Relaxed structures: HfTi2TaN4

In HfTi2TaN4, every Ti atom was replaced by V or Zr. Each began in the structure of HfTi2TaN4, and the atoms and the lattice relaxed within its symmetry.

HfV2TaN4 (P3m1), held on the lattice of HfTi2TaN4, relaxed in PBE (GPAW):
{"group": "P3m1", "cell": {"a": 3.012, "c": 21.318}, "sites": [["Hf", "1b", "1/3", "2/3", 0.3082], ["Hf", "1b", "1/3", "2/3", 0.5598], ["N", "1a", 0, 0, 0.0047], ["N", "1a", 0, 0, 0.1239], ["N", "1a", 0, 0, 0.2418], ["N", "1a", 0, 0, 0.3756], ["N", "1a", 0, 0, 0.4931], ["N", "1a", 0, 0, 0.6284], ["N", "1a", 0, 0, 0.7555], ["N", "1a", 0, 0, 0.8765], ["Ta", "1c", "2/3", "1/3", 0.6915], ["Ta", "1c", "2/3", "1/3", 0.9408], ["V", "1b", "1/3", "2/3", 0.0657], ["V", "1b", "1/3", "2/3", 0.8164], ["V", "1c", "2/3", "1/3", 0.1839], ["V", "1c", "2/3", "1/3", 0.4342]]}
